Relaxed structures: CuAl6

Films of CuAl6 with (100) faces were cut to different thicknesses. Each has the bulk's composition, and bare surfaces. Indices refer to the conventional cell of the ordered crystal (C2/m). On the cubic axes of the simpler crystal in which Al and Cu aren't told apart, (100) is of the type {211}. The in-plane lattice was held at the bulk's, and all atoms relaxed.

CuAl6 (C2/m), relaxed in PBEsol (GPAW):
{"group": "C2/m", "cell": {"a": 11.993, "b": 2.779, "c": 6.928, "beta": 110.59}, "sites": [["Al", "4i", 0.0701, 0, 0.2294], ["Al", "4i", 0.1419, 0.5, 0.938], ["Al", "4i", 0.204, 0, 0.6391], ["Cu", "2d", 0, 0.5, 0.5]]}

The (100) surface of CuAl6 (C2/m), 5.6 Å film, relaxed in PBEsol (GPAW):
7
Lattice="2.7789 0 0 0 6.9292 0 0 0 17.5746" pbc="T T F"
Al 1.389 1.15 6.45
Al 0 5.877 7.36
Al 1.389 3.476 7.767
Cu 0 1.357 8.787
Al 1.389 6.167 9.808
Al 0 3.766 10.215
Al 1.389 1.563 11.124

The (100) surface of CuAl6 (C2/m), 11.2 Å film, relaxed in PBEsol (GPAW):
14
Lattice="2.7789 0 0 0 6.9292 0 0 0 23.1814" pbc="T T F"
Al 1.389 1.052 6.773
Al 0 5.648 6.993
Al 1.389 3.498 7.931
Cu 0 1.532 9.013
Al 1.389 6.2 9.414
Al 0 3.823 10.366
Al 1.389 1.458 11.206
Al 0 6.077 11.975
Al 1.389 3.713 12.815
Al 0 1.335 13.768
Cu 1.389 6.004 14.168
Al 0 4.037 15.251
Al 1.389 1.887 16.188
Al 0 6.483 16.409

The (100) surface of CuAl6 (C2/m), 16.8 Å film, relaxed in PBEsol (GPAW):
21
Lattice="2.7789 0 0 0 6.9292 0 0 0 28.7882" pbc="T T F"
Al 1.389 1.283 6.584
Al 0 5.935 7.171
Al 1.389 3.619 7.893
Cu 0 1.521 8.925
Al 1.389 6.217 9.569
Al 0 3.851 10.331
Al 1.389 1.526 11.134
Al 0 6.117 12.084
Al 1.389 3.787 12.759
Al 0 1.445 13.639
Cu 1.389 6.178 14.394
Al 0 3.982 15.149
Al 1.389 1.641 16.03
Al 0 6.239 16.704
Al 1.389 3.902 17.654
Al 0 1.576 18.457
Al 1.389 6.139 19.219
Cu 0 3.907 19.863
Al 1.389 1.808 20.896
Al 0 6.421 21.617
Al 1.389 4.145 22.204
